Relaxed structures: ZrN

The amount of Nb in ZrN was varied, by putting it in place of one Zr atom in cells of 32, 16 and 8 atoms. In each cell the atoms and the lattice relaxed.

ZrN (Fm-3m), relaxed in RPBE (GPAW):
{"group": "Fm-3m", "cell": {"a": 4.608}, "sites": [["N", "4a", 0, 0, 0], ["Zr", "4b", 0, 0, 0.5]]}

Nb substituting for Zr in ZrN (Fm-3m), 6.25% Nb, relaxed in PBE (VASP):
{"group": "Im-3m", "cell": {"a": 9.17}, "sites": [["N", "8c", 0.25, 0.25, 0.25], ["N", "12d", 0, 0.25, 0.5], ["N", "12e", 0, 0, 0.2507], ["Nb", "2a", 0, 0, 0], ["Zr", "6b", 0, 0, 0.5], ["Zr", "24h", 0, 0.2485, 0.2485]]}

Nb substituting for Zr in ZrN (Fm-3m), 12.5% Nb, relaxed in PBE (VASP):
{"group": "Fm-3m", "cell": {"a": 9.147}, "sites": [["N", "8c", 0.25, 0.25, 0.25], ["N", "24e", 0, 0, 0.2504], ["Nb", "4b", 0, 0, 0.5], ["Zr", "4a", 0, 0, 0], ["Zr", "24d", 0, 0.25, 0.25]]}

Nb substituting for Zr in ZrN (Fm-3m), 25% Nb, relaxed in PBE (VASP):
{"group": "Pm-3m", "cell": {"a": 4.552}, "sites": [["N", "1a", 0, 0, 0], ["N", "3c", 0, 0.5, 0.5], ["Nb", "1b", 0.5, 0.5, 0.5], ["Zr", "3d", 0, 0, 0.5]]}

Nb substituting for Zr in ZrN (Fm-3m), 25% Nb, relaxed in RPBE (GPAW):
{"group": "Pm-3m", "cell": {"a": 4.564}, "sites": [["N", "1a", 0, 0, 0], ["N", "3c", 0, 0.5, 0.5], ["Nb", "1b", 0.5, 0.5, 0.5], ["Zr", "3d", 0, 0, 0.5]]}

Nb substituting for Zr in ZrN (Fm-3m), 25% Nb, relaxed in r2SCAN (GPAW):
{"group": "Pm-3m", "cell": {"a": 4.538}, "sites": [["N", "1a", 0, 0, 0], ["N", "3c", 0, 0.5, 0.5], ["Nb", "1b", 0.5, 0.5, 0.5], ["Zr", "3d", 0, 0, 0.5]]}
